Relaxed structures: Zr4Co7Ge6

In Zr4Co7Ge6, every Zr atom was replaced by Ti, Hf or Ta. Each began in the structure of Zr4Co7Ge6, and the atoms and the lattice relaxed within its symmetry.

Ti4Co7Ge6 (Im-3m), relaxed in PBE:
{"group": "Im-3m", "cell": {"a": 7.658}, "sites": [["Co", "2a", 0, 0, 0], ["Co", "12d", 0, 0.25, 0.5], ["Ge", "12e", 0, 0, 0.3128], ["Ti", "8c", 0.25, 0.25, 0.25]]}

Hf4Co7Ge6 (Im-3m), relaxed in PBE:
{"group": "Im-3m", "cell": {"a": 7.847}, "sites": [["Co", "2a", 0, 0, 0], ["Co", "12d", 0, 0.25, 0.5], ["Ge", "12e", 0, 0, 0.3179], ["Hf", "8c", 0.25, 0.25, 0.25]]}

Ta4Co7Ge6 (Im-3m), spin-polarized, relaxed in PBE:
{"group": "Im-3m", "cell": {"a": 7.729}, "sites": [["Co", "2a", 0, 0, 0], ["Co", "12d", 0, 0.25, 0.5], ["Ge", "12e", 0, 0, 0.3129], ["Ta", "8c", 0.25, 0.25, 0.25]]}

Ta4Co7Ge6 (Im-3m), spin-polarized, relaxed in r2SCAN (doubtful):
{"group": "Im-3m", "cell": {"a": 7.697}, "sites": [["Co", "2a", 0, 0, 0], ["Co", "12d", 0, 0.25, 0.5], ["Ge", "12e", 0, 0, 0.3091], ["Ta", "8c", 0.25, 0.25, 0.25]]}

Ti4Co7Ge6 (Im-3m), held on the lattice of Zr4Co7Ge6, relaxed in PBE:
{"group": "Im-3m", "cell": {"a": 7.881}, "sites": [["Co", "2a", 0, 0, 0], ["Co", "12d", 0, 0.25, 0.5], ["Ge", "12e", 0, 0, 0.3157], ["Ti", "8c", 0.25, 0.25, 0.25]]}

Ti4Co7Ge6 (Im-3m), held on the lattice of Zr4Co7Ge6, relaxed in r2SCAN:
{"group": "Im-3m", "cell": {"a": 7.826}, "sites": [["Co", "2a", 0, 0, 0], ["Co", "12d", 0, 0.25, 0.5], ["Ge", "12e", 0, 0, 0.3169], ["Ti", "8c", 0.25, 0.25, 0.25]]}
